Relaxed structures: Sn4S3Se5

The amount of Bi in Sn4S3Se5 was varied, by putting it in place of one Sn atom (site 3 of 4) in cells of 24 and 12 atoms. In each cell the atoms and the lattice relaxed.

Sn4S3Se5 (Cm), relaxed in PBE+D3(BJ) (VASP):
{"group": "Cm", "cell": {"a": 24.619, "b": 3.777, "c": 6.536, "beta": 105.33}, "sites": [["S", "2a", 0.0588, 0.5, 0.2262], ["S", "2a", 0.4369, 0.5, 0.2701], ["S", "2a", 0.4373, 0, 0.7708], ["Se", "2a", 0.0658, 0, 0.7318], ["Se", "2a", 0.1826, 0, 0.5139], ["Se", "2a", 0.183, 0.5, 0.0189], ["Se", "2a", 0.3185, 0, 0.9833], ["Se", "2a", 0.3191, 0.5, 0.487], ["Sn", "2a", 0.2502, 0.5, 0.7501], ["Sn", "2a", 0.2516, 0, 0.2517], ["Sn", "2a", 0.4979, 0, 0.496], ["Sn", "2a", 0.4982, 0.5, 0.0001]]}

Sn4S3Se5 (Cm), relaxed in PBE+D3 (CP2K):
{"group": "Cm", "cell": {"a": 25.023, "b": 3.828, "c": 6.624, "beta": 105.29}, "sites": [["S", "2a", 0.0579, 0.5, 0.2252], ["S", "2a", 0.4372, 0.5, 0.2705], ["S", "2a", 0.4376, 0, 0.771], ["Se", "2a", 0.0645, 0, 0.7304], ["Se", "2a", 0.184, 0, 0.5157], ["Se", "2a", 0.1844, 0.5, 0.0198], ["Se", "2a", 0.3179, 0, 0.9832], ["Se", "2a", 0.3183, 0.5, 0.486], ["Sn", "2a", 0.2507, 0.5, 0.7506], ["Sn", "2a", 0.2519, 0, 0.252], ["Sn", "2a", 0.4977, 0, 0.4959], ["Sn", "2a", 0.4979, 0.5, 0.9997]]}

Bi substituting for Sn (site 3 of 4) in Sn4S3Se5 (Cm), 12.5% Bi, relaxed in PBE+D3(BJ) (VASP):
24
Lattice="1.6377 -3.8034 -6.3748 -1.6144 -3.8009 6.3793 -12.2751 1.9388 0.2316" pbc="T T T"
Sn -4.907 -1.883 -4.664
Se -0.416 -3.802 -4.629
Se -3.629 -3.78 -3.19
Se -7.07 -1.973 -3.019
Sn -11.405 -3.763 -2.928
Sn -11.406 0.036 -2.928
Sn -5.749 -3.785 -1.486
S -10.276 -1.862 -1.52
Bi -5.78 0.018 -1.491
S -1.059 -5.706 -1.409
S -1.068 -1.905 -1.415
Se -4.403 -5.606 0.022
Se -4.417 -1.953 0.018
Sn -12.215 -5.664 0.232
Sn -12.22 -1.863 0.231
Se -7.825 -3.788 0.259
Se -7.919 0.011 0.347
S -11.092 -3.763 1.662
Se -2.037 -3.812 1.748
Sn -6.531 -1.884 1.713
S -11.114 0.05 1.659
Se -5.186 -3.777 3.115
Se -8.693 -1.8 3.357
S -11.902 -1.857 4.858

Bi substituting for Sn (site 3 of 4) in Sn4S3Se5 (Cm), 12.5% Bi, relaxed in PBE+D3 (CP2K):
24
Lattice="1.6613 -3.8557 -6.4619 -1.636 -3.8537 6.4672 -12.4462 1.9682 0.2346" pbc="T T T"
Se -0.394 -3.857 -4.687
Sn -4.986 -1.907 -4.731
Se -3.706 -3.83 -3.243
Sn -11.558 -3.814 -2.968
Se -7.151 -1.992 -3.049
Sn -11.563 0.039 -2.969
Sn -5.836 -3.835 -1.507
S -10.425 -1.884 -1.543
Bi -5.858 0.02 -1.511
S -1.054 -5.786 -1.422
S -1.065 -1.931 -1.428
Se -4.495 -5.682 0.017
Se -4.51 -1.978 0.012
Sn -12.375 -5.74 0.239
Sn -12.383 -1.887 0.236
Se -7.925 -3.839 0.264
Se -8.011 0.014 0.345
S -11.25 -3.812 1.686
Sn -6.634 -1.908 1.733
S -11.27 0.051 1.682
Se -2.039 -3.865 1.778
Se -5.288 -3.828 3.148
Se -8.798 -1.83 3.416
S -12.073 -1.881 4.922

Bi substituting for Sn (site 3 of 4) in Sn4S3Se5 (Cm), 25% Bi, relaxed in PBE+D3(BJ) (VASP):
12
Lattice="0.0073 3.7914 0.0011 1.6717 0.0012 -6.4424 -12.3094 -1.9194 0.3133" pbc="T T T"
Se -2.713 1.882 -6.313
Se -6.253 -0.006 -6.047
S -9.492 -0.026 -4.695
Se -0.395 0.002 -4.685
Sn -4.878 1.886 -4.665
Se -3.566 -0.013 -3.245
Se -7.11 1.888 -3.09
Sn -11.424 -0.024 -2.881
Bi -5.785 -0.011 -1.463
S -10.302 1.871 -1.46
S -1.065 1.897 -1.435
Sn -12.27 1.871 0.304

Bi substituting for Sn (site 3 of 4) in Sn4S3Se5 (Cm), 25% Bi, relaxed in PBE+D3 (CP2K):
12
Lattice="0.005 3.8446 0.0011 1.6971 0.0003 -6.5319 -12.5054 -1.9384 0.3149" pbc="T T T"
Se -2.801 1.913 -6.406
Se -6.334 -0.006 -6.142
S -9.649 -0.018 -4.762
Se -0.37 0.002 -4.742
Sn -4.976 1.915 -4.737
Se -3.663 -0.009 -3.305
Se -7.202 1.917 -3.12
Sn -11.603 -0.016 -2.924
Bi -5.877 -0.008 -1.486
S -10.478 1.905 -1.485
S -1.061 1.923 -1.447
Sn -12.46 1.906 0.311
